Relaxed structures: Ca3Mg2Ag

Films of Ca3Mg2Ag with (110) faces were cut to different thicknesses. Each has the bulk's composition, and bare surfaces. The in-plane lattice was held at the bulk's, and all atoms relaxed.

Ca3Mg2Ag (P4/mmm), relaxed in r2SCAN+D3(BJ):
{"group": "P4/mmm", "cell": {"a": 3.791, "c": 11.804}, "sites": [["Ag", "1d", 0.5, 0.5, 0.5], ["Ca", "1a", 0, 0, 0], ["Ca", "2g", 0, 0, 0.351], ["Mg", "2h", 0.5, 0.5, 0.173]]}

The (110) surface of Ca3Mg2Ag (P4/mmm), 5.2 Å film, relaxed in r2SCAN:
12
Lattice="11.9276 0 0 0 5.4063 0 0 0 15.6216" pbc="T T F"
Ca 0 2.703 5.62
Ca 4.022 2.703 6.392
Ca 7.906 2.703 6.392
Mg 1.594 0 6.942
Mg 10.334 0 6.942
Ag 5.964 0 6.965
Mg 1.594 2.703 8.679
Ag 5.964 2.703 8.657
Mg 10.334 2.703 8.679
Ca 4.022 0 9.23
Ca 7.906 0 9.23
Ca 0 0 10.002

The (110) surface of Ca3Mg2Ag (P4/mmm), 5.2 Å film, relaxed in PBEsol:
12
Lattice="11.7846 0 0 0 5.3395 0 0 0 15.6216" pbc="T T F"
Ca 0 2.67 5.626
Ca 3.977 2.67 6.398
Ca 7.807 2.67 6.398
Mg 1.586 0 6.947
Mg 10.199 0 6.947
Ag 5.892 0 6.97
Mg 1.586 2.67 8.674
Ag 5.892 2.67 8.651
Mg 10.199 2.67 8.674
Ca 3.977 0 9.223
Ca 7.807 0 9.223
Ca 0 0 9.995

The (110) surface of Ca3Mg2Ag (P4/mmm), 5.2 Å film, relaxed in r2SCAN+D3(BJ):
12
Lattice="11.8015 0 0 0 5.3618 0 0 0 15.6216" pbc="T T F"
Ca 0 2.681 5.581
Ca 3.974 2.681 6.375
Ca 7.827 2.681 6.375
Mg 1.577 0 6.947
Mg 10.225 0 6.947
Ag 5.901 0 6.97
Mg 1.577 2.681 8.674
Ag 5.901 2.681 8.652
Mg 10.225 2.681 8.674
Ca 3.974 0 9.247
Ca 7.827 0 9.247
Ca 0 0 10.041

The (110) surface of Ca3Mg2Ag (P4/mmm), 7.9 Å film, relaxed in r2SCAN:
18
Lattice="11.9276 0 0 0 5.4063 0 0 0 18.2431" pbc="T T F"
Ca 0 2.703 6.336
Ca 4.143 2.703 6.502
Ca 7.784 2.703 6.502
Mg 2.059 0 6.625
Ag 5.964 0 6.643
Mg 9.869 0 6.625
Ca 0 0 9.122
Ca 4.199 0 9.122
Ca 7.729 0 9.122
Mg 1.989 2.703 9.122
Ag 5.964 2.703 9.122
Mg 9.938 2.703 9.122
Mg 2.059 0 11.619
Ag 5.964 0 11.6
Mg 9.869 0 11.619
Ca 4.143 2.703 11.741
Ca 7.784 2.703 11.741
Ca 0 2.703 11.907

The (110) surface of Ca3Mg2Ag (P4/mmm), 7.9 Å film, relaxed in PBEsol:
18
Lattice="11.7846 0 0 0 5.3395 0 0 0 18.2431" pbc="T T F"
Ca 0 2.67 6.372
Ca 4.108 2.67 6.521
Ca 7.677 2.67 6.521
Mg 2.046 0 6.646
Mg 9.738 0 6.646
Ag 5.892 0 6.666
Ca 0 0 9.122
Ca 4.153 0 9.122
Ca 7.632 0 9.122
Mg 1.983 2.67 9.122
Ag 5.892 2.67 9.122
Mg 9.802 2.67 9.122
Mg 2.046 0 11.597
Ag 5.892 0 11.577
Mg 9.738 0 11.597
Ca 4.108 2.67 11.723
Ca 7.677 2.67 11.723
Ca 0 2.67 11.871

The (110) surface of Ca3Mg2Ag (P4/mmm), 7.9 Å film, relaxed in r2SCAN+D3(BJ):
18
Lattice="11.8015 0 0 0 5.3618 0 0 0 18.2431" pbc="T T F"
Ca 0 2.681 6.308
Ca 4.092 2.681 6.496
Ca 7.709 2.681 6.496
Mg 2.03 0 6.615
Mg 9.772 0 6.615
Ag 5.901 0 6.654
Ca 0 0 9.122
Ca 4.141 0 9.122
Ca 7.66 0 9.122
Mg 1.959 2.681 9.122
Ag 5.901 2.681 9.122
Mg 9.843 2.681 9.122
Mg 2.03 0 11.628
Ag 5.901 0 11.589
Mg 9.772 0 11.628
Ca 4.092 2.681 11.748
Ca 7.709 2.681 11.748
Ca 0 2.681 11.935

The (110) surface of Ca3Mg2Ag (P4/mmm), 10.5 Å film, relaxed in r2SCAN:
24
Lattice="11.9276 0 0 0 5.4063 0 0 0 20.8647" pbc="T T F"
Ca 0 2.703 6.165
Ca 4.148 2.703 6.388
Ca 7.78 2.703 6.388
Mg 2.044 0 6.618
Mg 9.883 0 6.618
Ag 5.964 0 6.723
Mg 1.999 2.703 8.903
Ag 5.964 2.703 8.929
Mg 9.929 2.703 8.903
Ca 0 0 9.162
Ca 4.172 0 9.188
Ca 7.756 0 9.188
Ca 0 2.703 11.702
Ca 4.172 2.703 11.677
Ca 7.756 2.703 11.677
Ag 5.964 0 11.936
Mg 1.999 0 11.961
Mg 9.929 0 11.961
Ag 5.964 2.703 14.142
Mg 2.044 2.703 14.246
Mg 9.883 2.703 14.246
Ca 4.148 0 14.477
Ca 7.78 0 14.477
Ca 0 0 14.7

The (110) surface of Ca3Mg2Ag (P4/mmm), 10.5 Å film, relaxed in PBEsol:
24
Lattice="11.7846 0 0 0 5.3395 0 0 0 20.8647" pbc="T T F"
Ca 0 2.67 6.253
Ca 4.114 2.67 6.418
Ca 7.671 2.67 6.418
Mg 2.045 0 6.659
Mg 9.739 0 6.659
Ag 5.892 0 6.756
Mg 2.001 2.67 8.943
Ag 5.892 2.67 8.929
Mg 9.784 2.67 8.943
Ca 0 0 9.168
Ca 4.14 0 9.2
Ca 7.645 0 9.2
Ca 0 2.67 11.696
Ca 4.14 2.67 11.665
Ca 7.645 2.67 11.665
Mg 2.001 0 11.921
Ag 5.892 0 11.936
Mg 9.784 0 11.921
Ag 5.892 2.67 14.109
Mg 2.045 2.67 14.205
Mg 9.739 2.67 14.205
Ca 4.114 0 14.447
Ca 7.671 0 14.447
Ca 0 0 14.611

The (110) surface of Ca3Mg2Ag (P4/mmm), 10.5 Å film, relaxed in r2SCAN+D3(BJ):
24
Lattice="11.8015 0 0 0 5.3618 0 0 0 20.8647" pbc="T T F"
Ca 0 2.681 6.14
Ca 4.099 2.681 6.38
Ca 7.702 2.681 6.38
Mg 2.019 0 6.629
Mg 9.783 0 6.629
Ag 5.901 0 6.746
Mg 1.971 2.681 8.89
Ag 5.901 2.681 8.925
Mg 9.83 2.681 8.89
Ca 0 0 9.174
Ca 4.117 0 9.201
Ca 7.684 0 9.201
Ca 0 2.681 11.691
Ca 4.117 2.681 11.664
Ca 7.684 2.681 11.664
Ag 5.901 0 11.939
Mg 1.971 0 11.975
Mg 9.83 0 11.975
Ag 5.901 2.681 14.119
Mg 2.019 2.681 14.236
Mg 9.783 2.681 14.236
Ca 4.099 0 14.485
Ca 7.702 0 14.485
Ca 0 0 14.725
